Relaxed structures: TiTaAl2

Biaxial strain was applied to TiTaAl2 in the (0001) plane. Positive strain is tensile. Indices refer to the conventional cell of the ordered crystal (P3m1). The atoms and the rest of the lattice relaxed, so that the only stress is the imposed one.

TiTaAl2 (P3m1), -2.4% biaxial strain in the (0001) plane, relaxed in PBE (VASP):
{"group": "P3m1", "cell": {"a": 2.87, "c": 27.896}, "sites": [["Al", "1a", 0, 0, 0.0389], ["Al", "1a", 0, 0, 0.2023], ["Al", "1a", 0, 0, 0.5475], ["Al", "1a", 0, 0, 0.875], ["Al", "1b", "1/3", "2/3", 0.1207], ["Al", "1b", "1/3", "2/3", 0.7939], ["Ta", "1b", "1/3", "2/3", 0.2849], ["Ta", "1b", "1/3", "2/3", 0.4632], ["Ta", "1b", "1/3", "2/3", 0.9573], ["Ti", "1a", 0, 0, 0.3739], ["Ti", "1a", 0, 0, 0.7119], ["Ti", "1b", "1/3", "2/3", 0.6305]]}

TiTaAl2 (P3m1), -1.2% biaxial strain in the (0001) plane, relaxed in PBE (VASP):
{"group": "P3m1", "cell": {"a": 2.905, "c": 27.686}, "sites": [["Al", "1a", 0, 0, 0.0391], ["Al", "1a", 0, 0, 0.2027], ["Al", "1a", 0, 0, 0.547], ["Al", "1a", 0, 0, 0.8752], ["Al", "1b", "1/3", "2/3", 0.121], ["Al", "1b", "1/3", "2/3", 0.794], ["Ta", "1b", "1/3", "2/3", 0.2853], ["Ta", "1b", "1/3", "2/3", 0.4624], ["Ta", "1b", "1/3", "2/3", 0.9575], ["Ti", "1a", 0, 0, 0.3739], ["Ti", "1a", 0, 0, 0.7117], ["Ti", "1b", "1/3", "2/3", 0.6303]]}

TiTaAl2 (P3m1), +1.2% biaxial strain in the (0001) plane, relaxed in PBE (VASP):
{"group": "P3m1", "cell": {"a": 2.976, "c": 27.326}, "sites": [["Al", "1a", 0, 0, 0.0392], ["Al", "1a", 0, 0, 0.2031], ["Al", "1a", 0, 0, 0.5464], ["Al", "1a", 0, 0, 0.8753], ["Al", "1b", "1/3", "2/3", 0.1214], ["Al", "1b", "1/3", "2/3", 0.7941], ["Ta", "1b", "1/3", "2/3", 0.2858], ["Ta", "1b", "1/3", "2/3", 0.4616], ["Ta", "1b", "1/3", "2/3", 0.9575], ["Ti", "1a", 0, 0, 0.374], ["Ti", "1a", 0, 0, 0.7116], ["Ti", "1b", "1/3", "2/3", 0.6301]]}

TiTaAl2 (P3m1), +2.4% biaxial strain in the (0001) plane, relaxed in PBE (VASP):
{"group": "P3m1", "cell": {"a": 3.011, "c": 27.152}, "sites": [["Al", "1a", 0, 0, 0.0392], ["Al", "1a", 0, 0, 0.2033], ["Al", "1a", 0, 0, 0.5461], ["Al", "1a", 0, 0, 0.8753], ["Al", "1b", "1/3", "2/3", 0.1216], ["Al", "1b", "1/3", "2/3", 0.7942], ["Ta", "1b", "1/3", "2/3", 0.286], ["Ta", "1b", "1/3", "2/3", 0.4612], ["Ta", "1b", "1/3", "2/3", 0.9575], ["Ti", "1a", 0, 0, 0.374], ["Ti", "1a", 0, 0, 0.7115], ["Ti", "1b", "1/3", "2/3", 0.6299]]}

TiTaAl2 (P3m1), +2.4% biaxial strain in the (0001) plane, other dimensions held, relaxed in PBE (VASP):
{"group": "P3m1", "cell": {"a": 3.011, "c": 27.5}, "sites": [["Al", "1a", 0, 0, 0.0388], ["Al", "1a", 0, 0, 0.2038], ["Al", "1a", 0, 0, 0.546], ["Al", "1a", 0, 0, 0.8755], ["Al", "1b", "1/3", "2/3", 0.1216], ["Al", "1b", "1/3", "2/3", 0.794], ["Ta", "1b", "1/3", "2/3", 0.2863], ["Ta", "1b", "1/3", "2/3", 0.4613], ["Ta", "1b", "1/3", "2/3", 0.9574], ["Ti", "1a", 0, 0, 0.3742], ["Ti", "1a", 0, 0, 0.7112], ["Ti", "1b", "1/3", "2/3", 0.6299]]}
